MnAu9Pt2 (P4/mmm)

This crystal was built from MnAu9Cu2 (P4/mmm) by replacing Cu by Pt.

How was it computed?
PBEsol: plane-wave DFT (VASP), gave the structure
PET-OMat-S: machine-learned potential, relaxed for itself
r2SCAN: meta-GGA DFT (VASP), at the PBEsol geometry

Computing times, on virtual CPUs of a shared Intel Xeon server
Method | k-points | One run
PBEsol (VASP) | 8×8×3 | not given
r2SCAN (VASP) | 8×8×3 | not given
OFR2 (VASP) | 8×8×3 | not given
PET-OMat-S | n/a | under 1 s on 1 CPU
PBEsol+DMFT (w2dynamics) | 8×8×4 | 13 min on 8 CPUs
One run is the wall time to compute the 12-atom cell from scratch, at fixed geometry with those k-points, plus any analysis of its bands, orbitals and charges, which differs between methods. DMFT's k-points and times are for primitive cells, which can have fewer atoms, and one run covers its bands and all the iterations of its loop.

The formation energy's elemental references include antiferromagnetic fcc Mn. The density of states is a broadened average over interpolated bands, and can be 20% or more from the value at the Fermi level itself. The spins were started parallel, and another order may lie lower.

Where are the atoms?
data_MnAu9Pt2
_symmetry_space_group_name_H-M 'P4/mmm'
_symmetry_Int_Tables_number 123
_cell_length_a 4.043
_cell_length_b 4.043
_cell_length_c 12.05
_cell_angle_alpha 90
_cell_angle_beta 90
_cell_angle_gamma 90
loop_
_atom_site_label
_atom_site_fract_x
_atom_site_fract_y
_atom_site_fract_z
Mn1 0 0 0
Pt1 0 0 0.3333
Au1 0.5 0.5 0
Au2 0 0.5 0.5
Au3 0.5 0.5 0.3326
Au4 0 0.5 0.1644

What is known of its stability?
At 0 K, PET-OMat-S finds no imaginary vibration in a supercell of 48 atoms.

What does the calculation predict?
Formation energy (eV/atom): PBEsol gives 0.013, PET-OMat-S gives −0.022
Spin moment per atom (μB): PBEsol gives 0.38, r2SCAN gives 0.39
Volume per atom (Å³): PBEsol gives 16.41, PET-OMat-S gives 17.26
Bulk modulus (GPa): PET-OMat-S gives 147
Density of states within 0.4 eV of E_F (states/eV per atom): PBEsol gives 0.43, r2SCAN gives 0.35

It has no band gap in PBEsol. Dynamical mean-field theory (PBEsol+DMFT in w2dynamics; U = 6 eV and J = 0.76 eV on Mn d) describes the paramagnet at 600 K. Such results depend on U and J. The paramagnet is a metal whose carriers scatter strongly off the large moments of Mn, so no mass enhancement is given. It has unscreened d moments of up to 3.9 μB.